Relaxed structures: Sr2TiRuO6

One point defect at a time was put into Sr2TiRuO6: O vacancy (next to 2 Ti); O vacancy (next to 2 Ru). The perfect cell has 30 atoms. Its lattice was held, and the atoms relaxed.

A neutral O vacancy (next to 2 Ti) in Sr2TiRuO6 (P4/mmm), 30-atom cell, relaxed in PBE (Quantum ESPRESSO):
{"group": "C2/m", "cell": {"a": 11.108, "b": 7.933, "c": 8.835, "beta": 109.48}, "sites": [["O", "2d", 0, 0.5, 0.5], ["O", "4g", 0, 0.2557, 0], ["O", "4i", 0.0584, 0, 0.7991], ["O", "4i", 0.07, 0.5, 0.8277], ["O", "4i", 0.1755, 0.5, 0.1596], ["O", "4i", 0.1766, 0, 0.1498], ["O", "4i", 0.2338, 0, 0.4938], ["O", "8j", 0.1559, 0.2408, 0.6578], ["Ru", "2a", 0, 0, 0], ["Ru", "4i", 0.1633, 0.5, 0.6666], ["Sr", "4e", 0.25, 0.25, 0], ["Sr", "8j", 0.0872, 0.2546, 0.3289], ["Ti", "2b", 0, 0.5, 0], ["Ti", "4i", 0.1735, 0, 0.6769]]}

A neutral O vacancy (next to 2 Ru) in Sr2TiRuO6 (P4/mmm), 30-atom cell, relaxed in PBE (Quantum ESPRESSO):
{"group": "C2/m", "cell": {"a": 11.108, "b": 7.933, "c": 8.835, "beta": 109.48}, "sites": [["O", "2b", 0, 0.5, 0], ["O", "4h", 0, 0.2464, 0.5], ["O", "4i", 0.0635, 0, 0.3144], ["O", "4i", 0.0765, 0.5, 0.3256], ["O", "4i", 0.1696, 0.5, 0.66], ["O", "4i", 0.175, 0, 0.6509], ["O", "4i", 0.2413, 0, 0.988], ["O", "8j", 0.1589, 0.251, 0.1587], ["Ru", "2d", 0, 0.5, 0.5], ["Ru", "4i", 0.1569, 0, 0.1575], ["Sr", "4f", 0.25, 0.25, 0.5], ["Sr", "8j", 0.0861, 0.2553, 0.8317], ["Ti", "2c", 0, 0, 0.5], ["Ti", "4i", 0.1649, 0.5, 0.1669]]}
